Relaxed structures: LaAg3Al2

The amount of Au in LaAg3Al2 was varied, by putting it in place of one Ag atom in cells of 36, 18 and 12 atoms. In each cell the atoms and the lattice relaxed.

LaAg3Al2 (P6/mmm), relaxed in mBEEF (VASP):
{"group": "P6/mmm", "cell": {"a": 5.768, "c": 4.167}, "sites": [["Ag", "3g", 0, 0.5, 0.5], ["Al", "2c", "1/3", "2/3", 0], ["La", "1a", 0, 0, 0]]}

Au substituting for Ag in LaAg3Al2 (P6/mmm), 5.56% Au, relaxed in r2SCAN (our DFT code):
{"group": "C2/m", "cell": {"a": 17.323, "b": 9.907, "c": 10.261, "beta": 124.24}, "sites": [["Ag", "2b", 0, 0.5, 0], ["Ag", "4e", 0.25, 0.25, 0], ["Ag", "4f", 0.25, 0.25, 0.5], ["Ag", "4i", 0.1666, 0, 0.9992], ["Ag", "4i", 0.1682, 0.5, 0.4998], ["Ag", "8j", 0.0825, 0.2495, 0.9975], ["Ag", "8j", 0.0837, 0.2538, 0.5008], ["Al", "8j", 0.0823, 0.1641, 0.7468], ["Al", "8j", 0.0844, 0.3343, 0.2494], ["Al", "8j", 0.2484, 0.1651, 0.2488], ["Au", "2c", 0, 0, 0.5], ["La", "4i", 0.0829, 0, 0.252], ["La", "4i", 0.0832, 0.5, 0.75], ["La", "4i", 0.2487, 0, 0.749]]}

Au substituting for Ag in LaAg3Al2 (P6/mmm), 5.56% Au, relaxed in PBEsol (our DFT code):
{"group": "C2/m", "cell": {"a": 17.113, "b": 9.827, "c": 10.178, "beta": 124.08}, "sites": [["Ag", "2b", 0, 0.5, 0], ["Ag", "4e", 0.25, 0.25, 0], ["Ag", "4f", 0.25, 0.25, 0.5], ["Ag", "4i", 0.1666, 0, 0.9992], ["Ag", "4i", 0.168, 0.5, 0.4999], ["Ag", "8j", 0.0827, 0.2495, 0.9982], ["Ag", "8j", 0.0836, 0.2532, 0.5005], ["Al", "8j", 0.0826, 0.1654, 0.7476], ["Al", "8j", 0.0841, 0.3338, 0.2495], ["Al", "8j", 0.2488, 0.1657, 0.249], ["Au", "2c", 0, 0, 0.5], ["La", "4i", 0.0829, 0, 0.2519], ["La", "4i", 0.0833, 0.5, 0.7501], ["La", "4i", 0.2486, 0, 0.7487]]}

Au substituting for Ag in LaAg3Al2 (P6/mmm), 11.1% Au, relaxed in r2SCAN (our DFT code):
{"group": "C2/m", "cell": {"a": 10.261, "b": 9.869, "c": 7.186, "beta": 91.62}, "sites": [["Ag", "4e", 0.25, 0.25, 0], ["Ag", "4i", 0.1692, 0.5, 0.8363], ["Ag", "8j", 0.0847, 0.2543, 0.6658], ["Al", "4g", 0, 0.3362, 0], ["Al", "8j", 0.1631, 0.1634, 0.3335], ["Au", "2c", 0, 0, 0.5], ["La", "2a", 0, 0, 0], ["La", "4i", 0.1691, 0.5, 0.3341]]}

Au substituting for Ag in LaAg3Al2 (P6/mmm), 11.1% Au, relaxed in PBEsol (our DFT code):
{"group": "C2/m", "cell": {"a": 10.172, "b": 9.813, "c": 7.103, "beta": 92.05}, "sites": [["Ag", "4e", 0.25, 0.25, 0], ["Ag", "4i", 0.1688, 0.5, 0.836], ["Ag", "8j", 0.0844, 0.2537, 0.666], ["Al", "4g", 0, 0.335, 0], ["Al", "8j", 0.1638, 0.1651, 0.3332], ["Au", "2c", 0, 0, 0.5], ["La", "2a", 0, 0, 0], ["La", "4i", 0.1691, 0.5, 0.3342]]}

Au substituting for Ag in LaAg3Al2 (P6/mmm), 16.7% Au, relaxed in r2SCAN (our DFT code):
{"group": "Cmmm", "cell": {"a": 5.843, "b": 9.886, "c": 8.394}, "sites": [["Ag", "2c", 0, 0.5, 0.5], ["Ag", "4e", 0.25, 0.25, 0], ["Ag", "4f", 0.25, 0.25, 0.5], ["Al", "8n", 0, 0.3373, 0.2488], ["Au", "2b", 0, 0.5, 0], ["La", "4k", 0, 0, 0.2474]]}

Au substituting for Ag in LaAg3Al2 (P6/mmm), 16.7% Au, relaxed in PBEsol (our DFT code):
{"group": "Cmmm", "cell": {"a": 5.765, "b": 9.826, "c": 8.345}, "sites": [["Ag", "2b", 0, 0.5, 0], ["Ag", "4e", 0.25, 0.25, 0], ["Ag", "4f", 0.25, 0.25, 0.5], ["Al", "8n", 0, 0.336, 0.2508], ["Au", "2c", 0, 0.5, 0.5], ["La", "4k", 0, 0, 0.2526]]}

Au substituting for Ag in LaAg3Al2 (P6/mmm), 16.7% Au, relaxed in mBEEF (VASP):
{"group": "Cmmm", "cell": {"a": 5.834, "b": 9.949, "c": 8.237}, "sites": [["Ag", "2b", 0, 0.5, 0], ["Ag", "4e", 0.25, 0.25, 0], ["Ag", "4f", 0.25, 0.25, 0.5], ["Al", "8n", 0, 0.3359, 0.2514], ["Au", "2c", 0, 0.5, 0.5], ["La", "4k", 0, 0, 0.2532]]}
